Computed properties of In3P2Sb (Imm2)

In3P2Sb was modelled from Ga3P2Sb (Imm2; itself made from GaP by substitution) by replacing Ga by In.

How was it computed?
The geometry is from PBE (VASP, 520 eV cutoff) under symmetry constraints. Single-point runs followed with the hybrid r2SCAN0 (VASP). Values from the machine-learned potential MACE-MPA-0 follow a separate relaxation.

Computing times, on virtual CPUs of a shared server
Method | k-points | One run
PBE (VASP) | 6×6×6 | not given
MS2 (GPAW) | 6×6×6 | 6.6 min on 4 CPUs
r2SCAN0 (VASP) | 3×3×3 | not given
MACE-MPA-0 | n/a | under 1 s on 1 CPU
One run is the wall time to compute the 6-atom cell from scratch, at fixed geometry with those k-points, plus any analysis of its bands, orbitals and charges, which differs between methods.

The formation energy's elemental references include orthorhombic P.

What does the calculation predict?
Property | PBE | r2SCAN0 | MACE-MPA-0
Band gap (eV) | 0.00 | 1.37 | n/a
Formation energy (eV/atom) | −0.167 | n/a | −0.177
Volume per atom (Å³) | 29.45 | n/a | 29.26
Bulk modulus (GPa) | 50 | n/a | 56
Highest TO phonon at Γ (cm⁻¹) | 301 | n/a | 309

It has no band gap in PBE.

What has been measured?
The measured highest zone-centre phonon is 295 cm⁻¹ (Talwar et al., 2023; on samples of about this composition whose sites are disordered), while PBE gives 301 cm⁻¹.

What is known of its stability?
At 0 K, PBE finds no imaginary vibration at the zone centre.

Where are the atoms?
The crystal is orthorhombic (Imm2). Its primitive cell in POSCAR format:
In3P2Sb
1.0
-4.3655 0 0
0 0 -6.1768
2.1828 -6.554 -3.0884
P In Sb
2 3 1
Direct
0.1692 0.58 0.3383
0.8308 0.9184 0.6617
0 0.9665 0
0.6787 0.3373 0.3573
0.3213 0.6947 0.6427
0.5 0.2531 0